Relaxed structures: MoPt4Ni3

Hydrostatic pressure was applied to MoPt4Ni3. The atoms and the lattice relaxed at each pressure.

MoPt4Ni3 (I4/mmm), relaxed in PBEsol (VASP):
{"group": "I4/mmm", "cell": {"a": 3.81, "c": 14.699}, "sites": [["Mo", "2a", 0, 0, 0], ["Ni", "2b", 0, 0, 0.5], ["Ni", "4e", 0, 0, 0.2522], ["Pt", "8g", 0, 0.5, 0.1263]]}

MoPt4Ni3 (I4/mmm), at 1.5 GPa, relaxed in r2SCAN (VASP):
{"group": "I4/mmm", "cell": {"a": 3.831, "c": 14.707}, "sites": [["Mo", "2a", 0, 0, 0], ["Ni", "2b", 0, 0, 0.5], ["Ni", "4e", 0, 0, 0.2524], ["Pt", "8g", 0, 0.5, 0.1264]]}

MoPt4Ni3 (I4/mmm), at 1.5 GPa, relaxed in PBEsol (VASP):
{"group": "I4/mmm", "cell": {"a": 3.804, "c": 14.667}, "sites": [["Mo", "2a", 0, 0, 0], ["Ni", "2b", 0, 0, 0.5], ["Ni", "4e", 0, 0, 0.2521], ["Pt", "8g", 0, 0.5, 0.1264]]}

MoPt4Ni3 (I4/mmm), at 3 GPa, relaxed in r2SCAN (VASP):
{"group": "I4/mmm", "cell": {"a": 3.825, "c": 14.676}, "sites": [["Mo", "2a", 0, 0, 0], ["Ni", "2b", 0, 0, 0.5], ["Ni", "4e", 0, 0, 0.2523], ["Pt", "8g", 0, 0.5, 0.1265]]}

MoPt4Ni3 (I4/mmm), at 3 GPa, relaxed in PBEsol (VASP):
{"group": "I4/mmm", "cell": {"a": 3.798, "c": 14.636}, "sites": [["Mo", "2a", 0, 0, 0], ["Ni", "2b", 0, 0, 0.5], ["Ni", "4e", 0, 0, 0.2521], ["Pt", "8g", 0, 0.5, 0.1265]]}

MoPt4Ni3 (I4/mmm), at 4.5 GPa, relaxed in r2SCAN (VASP):
{"group": "I4/mmm", "cell": {"a": 3.818, "c": 14.645}, "sites": [["Mo", "2a", 0, 0, 0], ["Ni", "2b", 0, 0, 0.5], ["Ni", "4e", 0, 0, 0.2523], ["Pt", "8g", 0, 0.5, 0.1266]]}

MoPt4Ni3 (I4/mmm), at 4.5 GPa, relaxed in PBEsol (VASP):
{"group": "I4/mmm", "cell": {"a": 3.792, "c": 14.606}, "sites": [["Mo", "2a", 0, 0, 0], ["Ni", "2b", 0, 0, 0.5], ["Ni", "4e", 0, 0, 0.252], ["Pt", "8g", 0, 0.5, 0.1266]]}

MoPt4Ni3 (I4/mmm), at 6 GPa, relaxed in r2SCAN (VASP):
{"group": "I4/mmm", "cell": {"a": 3.812, "c": 14.616}, "sites": [["Mo", "2a", 0, 0, 0], ["Ni", "2b", 0, 0, 0.5], ["Ni", "4e", 0, 0, 0.2522], ["Pt", "8g", 0, 0.5, 0.1267]]}
